Cd3PbSe4 (Pmmm)

This crystal was derived from Ca3PbSe4 (Pmmm) by replacing Ca by Cd.

Method
r2SCAN: meta-GGA DFT (our DFT code), gave the structure
HSE06: hybrid DFT (our DFT code), relaxed for itself
PBEsol: plane-wave DFT (our DFT code), relaxed for itself
PET-OMat-S: machine-learned potential, relaxed for itself

Computing times, on virtual CPUs of a shared Intel Xeon server
Method | k-points | One run
r2SCAN (our DFT code) | 9×6×4 | 1.8 min on 1 CPU
r2SCAN (VASP) | 9×6×4 | not given
PBEsol (our DFT code) | 9×6×4 | 67 s on 1 CPU
MS-PBEl (VASP) | 9×6×4 | not given
r2SCAN+SOC (our DFT code) | 9×6×4 | 2.6 min on 2 CPUs
HSE06 (our DFT code) | 9×6×4 | 1.8 min on 8 CPUs
PET-OMat-S | n/a | under 1 s on 1 CPU
One run is the wall time to compute the 8-atom cell from scratch, at fixed geometry with those k-points, plus any analysis of its bands, orbitals and charges, which differs between methods.

A machine-learned potential finds that this structure, once disturbed, distorts and gains at least 30 meV per atom. HSE06 tends to make a metal's bands too wide and its moments too large, so a GGA is often nearer to measurement. The density of states is a broadened average over interpolated bands, and can be 20% or more from the value at the Fermi level itself.

Structure
data_Cd3PbSe4
_symmetry_space_group_name_H-M 'Pmmm'
_symmetry_Int_Tables_number 47
_cell_length_a 4.086
_cell_length_b 5.869
_cell_length_c 8.198
_cell_angle_alpha 90
_cell_angle_beta 90
_cell_angle_gamma 90
loop_
_atom_site_label
_atom_site_fract_x
_atom_site_fract_y
_atom_site_fract_z
Cd1 0 0 0
Cd2 0.5 0.5 0.2445
Se1 0 0.5 0
Se2 0 0.5 0.5
Se3 0.5 0 0.2313
Pb1 0 0 0.5

Properties
Property | r2SCAN | HSE06 | PBEsol | PET-OMat-S
Formation energy (eV/atom) | −0.643 | −0.590 | −0.477 | −0.485
Volume per atom (Å³) | 24.57 | 24.58 | 23.75 | 25.34
Bulk modulus (GPa) | n/a | n/a | 65 | 54
Density of states at E_F (states/eV per atom) | 0.09 | 0.07 | 0.13 | n/a
Shear modulus (GPa) | n/a | n/a | 29 | 26
Debye temperature from elasticity (K) | n/a | n/a | 229 | 216
Highest phonon at Γ (cm⁻¹) | n/a | 165 | 162 | 154

It has no band gap in r2SCAN. It has none in HSE06 either.

Stability
At 0 K, PBEsol finds no imaginary vibration at the zone centre, though HSE06 finds it unstable, with imaginary vibration at the zone centre (down to 39i cm⁻¹).